Computed properties of Sc3CrHf3N8 (R-3m)

The starting structure is a calculated one from the Alexandria database (agm004702113).

PBEsol: plane-wave DFT (VASP), gave the structure
HSE06: hybrid DFT (VASP), at the PBEsol geometry
MACE-MPA-0: machine-learned potential, relaxed for itself
r2SCAN: meta-GGA DFT (Quantum ESPRESSO), at the PBEsol geometry

Computing times, on virtual CPUs of a shared Intel Xeon server
Method | k-points | One run
PBEsol (VASP) | 6×6×6 | not given
r2SCAN (Quantum ESPRESSO) | 6×6×6 | 16 min on 16 CPUs
MVS (VASP) | 6×6×6 | not given
HSEsol (VASP) | 3×3×3 | not given
HSE06 (VASP) | 6×6×6 | not given
MACE-MPA-0 | n/a | under 1 s on 1 CPU
PBEsol+DMFT (w2dynamics) | 6×6×6 | not given
One run is the wall time to compute the 15-atom cell from scratch, at fixed geometry with those k-points, plus any analysis of its bands, orbitals and charges, which differs between methods. HSE06 (VASP) takes its exact exchange from every second k-point along each axis. DMFT's k-points and times are for primitive cells, which can have fewer atoms, and one run covers its bands and all the iterations of its loop.

HSE06 tends to make a metal's bands too wide and its moments too large, so a GGA is often nearer to measurement. The density of states is a broadened average over interpolated bands, and can be 20% or more from the value at the Fermi level itself. The spins were started parallel, and another order may lie lower.

Property | Method and value
Formation energy (eV/atom) | PBEsol gives −1.736, MACE-MPA-0 gives −1.621
Spin moment per atom (μB) | PBEsol gives 0.15, HSE06 gives 0.20, r2SCAN gives 0.18
Volume per atom (Å³) | PBEsol gives 11.46, MACE-MPA-0 gives 11.72
Bulk modulus (GPa) | MACE-MPA-0 gives 204
Density of states within 0.4 eV of E_F (states/eV per atom) | PBEsol gives 0.28, HSE06 gives 0.09, r2SCAN gives 0.23

It has no band gap in PBEsol. It has none in HSE06 either. Dynamical mean-field theory (PBEsol+DMFT in w2dynamics; U = 5.7 eV and J = 0.7 eV on Cr d; a static U of 6 eV on N p) describes the paramagnet at 600 K. Such results depend on U and J, and a gap is typically 0.6 eV off. The paramagnet is an insulator, whose states are 52% Cr d just below the gap and 11% just above. It has a gap of about 0.2 eV and unscreened d moments of up to 2.7 μB.

At 0 K, MACE-MPA-0 finds no imaginary vibration at the zone centre.

data_Sc3CrHf3N8
_symmetry_space_group_name_H-M 'R-3m'
_symmetry_Int_Tables_number 166
_cell_length_a 6.228
_cell_length_b 6.228
_cell_length_c 15.348
_cell_angle_alpha 90
_cell_angle_beta 90
_cell_angle_gamma 120
loop_
_atom_site_label
_atom_site_fract_x
_atom_site_fract_y
_atom_site_fract_z
N1 0 0 0.2513
N2 0.158 0.316 0.0763
Sc1 0 0.5 0.5
Cr1 0 0 0
Hf1 0 0.5 0